Computed properties of RhSc2AlS6 (R-3)

RhSc2AlS6 was modelled from RhAl3S6 (R-3) by replacing 66.7% of the Al by Sc in an ordered pattern.

How was it computed?
The geometry is from r2SCAN (our DFT code, 500 eV cutoff) under symmetry constraints. Values from the hybrid HSE06 (VASP) and PBEsol (our DFT code) follow a separate relaxation.

Computing times, on virtual CPUs of a shared AMD EPYC server
Method | k-points | One run
r2SCAN (our DFT code) | 5×5×5 | 24 s on 1 CPU
PBEsol (our DFT code) | 5×5×5 | 40 s on 1 CPU
DD-PBE0 (VASP) | 3×3×3 | not given
HSE06 (VASP) | 3×3×3 | not given
PBEsol+DMFT (w2dynamics) | 8×8×8 | not given
One run is the wall time to compute the 10-atom cell from scratch, at fixed geometry with those k-points, plus any analysis of its bands, orbitals and charges, which differs between methods. One run of DD-PBE0 (VASP) leaves out the run for its permittivity. Semilocal runs correct the energies, forces and stresses of HSE06 (VASP) for a coarse k-mesh, and a single run's time leaves them out. DMFT's k-points and times are for primitive cells, which can have fewer atoms, and one run covers its bands and all the iterations of its loop.

The formation energy's elemental references include the S8 molecule. The HSE06 k-mesh is coarse, which can put its gap about 0.05 eV off.

Where are the atoms?
data_RhSc2AlS6
_symmetry_space_group_name_H-M 'R-3'
_symmetry_Int_Tables_number 148
_cell_length_a 6.294
_cell_length_b 6.294
_cell_length_c 16.535
_cell_angle_alpha 90
_cell_angle_beta 90
_cell_angle_gamma 120
loop_
_atom_site_label
_atom_site_fract_x
_atom_site_fract_y
_atom_site_fract_z
Al1 0 0 0
Sc1 0 0 0.3155
S1 0.0044 0.3682 0.2507
Rh1 0 0 0.5

What is known of its stability?
At 0 K, r2SCAN finds no imaginary vibration at the zone centre. Its r2SCAN energy of mixing from RhAl3S6 and RhSc3S6 in the R-3 structure is +37 meV/atom.

What does the calculation predict?
Band gap (eV): r2SCAN gives 0.84, HSE06 gives 1.44, PBEsol gives 0.54
Formation energy (eV/atom): r2SCAN gives −1.471, HSE06 gives −1.427, PBEsol gives −1.313
Volume per atom (Å³): r2SCAN gives 18.91, HSE06 gives 18.80, PBEsol gives 18.32
Bulk modulus (GPa): PBEsol gives 77
Harmonic-mean electron mass (m_e): r2SCAN gives 1.144, HSE06 gives 0.969, PBEsol gives 1.120

In r2SCAN the gap is indirect; the valence edge is mainly S p; the conduction edge is mainly Rh d and S p. VdW-DF2 in the program VASP disagrees on the volume per atom, giving 20.42 Å³. Dynamical mean-field theory (PBEsol+DMFT in w2dynamics; U = 4.5 eV and J = 0.67 eV on Rh d; a static U of 3 eV on S p) describes the paramagnet at 600 K. Such results depend on U and J, and a gap is typically 0.6 eV off. The paramagnet is an insulator, whose states are 24% Rh d just below the gap and 36% just above. It has a gap of about 0.8 eV and no large unscreened d moment.